Relaxed structures: Cr6GaGe

In Cr6GaGe, a fraction x of the Ga atoms was replaced by Al. Every composition used one cell of 16 atoms with 2 of these sites, and the atoms and the lattice relaxed.

Cr6GaGe (Pm-3), relaxed in PBEsol (Quantum ESPRESSO):
{"group": "Pm-3", "cell": {"a": 4.53}, "sites": [["Cr", "6f", 0, 0.5, 0.2507], ["Ga", "1a", 0, 0, 0], ["Ge", "1b", 0.5, 0.5, 0.5]]}

Cr12AlGaGe2 (Fm-3), relaxed in PBEsol (Quantum ESPRESSO):
{"group": "Fm-3", "cell": {"a": 9.064}, "sites": [["Al", "4a", 0, 0, 0], ["Cr", "48h", 0, 0.1253, 0.2502], ["Ga", "4b", 0, 0, 0.5], ["Ge", "8c", 0.25, 0.25, 0.25]]}

Cr6AlGe (Pm-3), relaxed in r2SCAN (VASP):
{"group": "Pm-3", "cell": {"a": 4.544}, "sites": [["Al", "1a", 0, 0, 0], ["Cr", "6f", 0, 0.5, 0.2487], ["Ge", "1b", 0.5, 0.5, 0.5]]}

Cr6AlGe (Pm-3), relaxed in PBEsol (Quantum ESPRESSO):
{"group": "Pm-3", "cell": {"a": 4.535}, "sites": [["Al", "1a", 0, 0, 0], ["Cr", "6f", 0, 0.5, 0.2499], ["Ge", "1b", 0.5, 0.5, 0.5]]}
